Relaxed structures: Hf3Zr4Sn

A uniaxial stress strained Hf3Zr4Sn along [001]. Positive strain is tensile. Indices refer to the conventional cell of the ordered crystal (Pmm2). On the hexagonal axes of the simpler crystal in which Sn and Hf aren't told apart, [001] is of the type <10-10>. The atoms and the rest of the lattice relaxed, so that the only stress is the imposed one.

Hf3Zr4Sn (Pmm2), +1.5% uniaxial strain along [001], relaxed in PBE (VASP):
{"group": "Pmm2", "cell": {"a": 3.212, "b": 10.17, "c": 5.62}, "sites": [["Hf", "1a", 0, 0, 0.1657], ["Hf", "1b", 0, 0.5, 0.1697], ["Hf", "1d", 0.5, 0.5, 0.66], ["Sn", "1c", 0.5, 0, 0.6741], ["Zr", "2g", 0, 0.2482, 0.4983], ["Zr", "2h", 0.5, 0.255, 0.0002]]}

Hf3Zr4Sn (Pmm2), +3% uniaxial strain along [001], relaxed in PBE (VASP):
{"group": "Pmm2", "cell": {"a": 3.196, "b": 10.13, "c": 5.703}, "sites": [["Hf", "1a", 0, 0, 0.1678], ["Hf", "1b", 0, 0.5, 0.1737], ["Hf", "1d", 0.5, 0.5, 0.6645], ["Sn", "1c", 0.5, 0, 0.6759], ["Zr", "2g", 0, 0.2485, 0.4941], ["Zr", "2h", 0.5, 0.2547, 0.9982]]}

Hf3Zr4Sn (Pmm2), +4.5% uniaxial strain along [001], relaxed in PBE (VASP):
{"group": "Pmm2", "cell": {"a": 3.18, "b": 10.086, "c": 5.786}, "sites": [["Hf", "1a", 0, 0, 0.1698], ["Hf", "1b", 0, 0.5, 0.1766], ["Hf", "1d", 0.5, 0.5, 0.6685], ["Sn", "1c", 0.5, 0, 0.6775], ["Zr", "2g", 0, 0.2489, 0.4903], ["Zr", "2h", 0.5, 0.2544, 0.9968]]}

Hf3Zr4Sn (Pmm2), +4.5% uniaxial strain along [001], other dimensions held, relaxed in PBE (VASP):
{"group": "Pmm2", "cell": {"a": 3.23, "b": 10.204, "c": 5.786}, "sites": [["Hf", "1a", 0, 0, 0.1671], ["Hf", "1b", 0, 0.5, 0.1744], ["Hf", "1d", 0.5, 0.5, 0.6646], ["Sn", "1c", 0.5, 0, 0.6759], ["Zr", "2g", 0, 0.2488, 0.4936], ["Zr", "2h", 0.5, 0.2547, 0.9987]]}
